Computed properties of MgCu5S5Se (P3m1)

This crystal was built from MgZn5S5Se (P3m1; itself made from ZnS by substitution) by replacing Zn by Cu.

Method
We optimised the atoms and lattice with plane-wave r2SCAN in VASP, keeping the symmetry. We then ran the hybrid HSE06 (VASP) on the result. For comparison we relaxed it with PBEsol (VASP) and the machine-learned potential SevenNet-l3i5.

Computing times, on virtual CPUs of a shared AMD EPYC server
Method | k-points | One run
r2SCAN (VASP) | 9×9×2 | not given
r2SCAN (GPAW) | 9×9×2 | 4.5 min on 8 CPUs
PBEsol (VASP) | 9×9×2 | not given
rSCAN (GPAW) | 9×9×2 | 4 min on 8 CPUs
mTASK (VASP) | 9×9×2 | not given
HSE06 (VASP) | 8×8×2 | not given
SevenNet-l3i5 | n/a | under 1 s on 1 CPU
One run is the wall time to compute the 12-atom cell from scratch, at fixed geometry with those k-points, plus any analysis of its bands, orbitals and charges, which differs between methods. HSE06 (VASP) takes its exact exchange from every second k-point along each axis.

The formation energy's elemental references include the S8 molecule. HSE06 tends to make a metal's bands too wide and its moments too large, so a GGA is often nearer to measurement. The density of states is a broadened average over interpolated bands, and can be 20% or more from the value at the Fermi level itself.

Properties
Property | Method and value
Formation energy (eV/atom) | r2SCAN gives −0.464, PBEsol gives −0.368, SevenNet-l3i5 gives −0.361
Volume per atom (Å³) | r2SCAN gives 18.49, PBEsol gives 18.13, SevenNet-l3i5 gives 18.81
Bulk modulus (GPa) | SevenNet-l3i5 gives 82
Density of states within 0.4 eV of E_F (states/eV per atom) | r2SCAN gives 0.67, HSE06 gives 0.51, PBEsol gives 0.65

It has no band gap in r2SCAN, and the states at the Fermi level are mainly Cu d and S p. It has none in HSE06 either.

Stability
At 0 K, SevenNet-l3i5 finds no imaginary vibration in a supercell of 48 atoms.

Structure
The crystal is trigonal (P3m1). Its primitive cell in POSCAR format:
MgCu5S5Se
1.0
3.7371 0 0
-1.8686 3.2364 0
0 0 18.3484
Mg S Cu Se
1 5 5 1
Direct
0.6667 0.3333 0.8253
0 0 0.375
0.3333 0.6667 0.5331
0.6667 0.3333 0.6919
0 0 0.879
0.6667 0.3333 0.2165
0 0 0.0007
0.3333 0.6667 0.1824
0.6667 0.3333 0.3389
0 0 0.497
0.3333 0.6667 0.6568
0.3333 0.6667 0.0534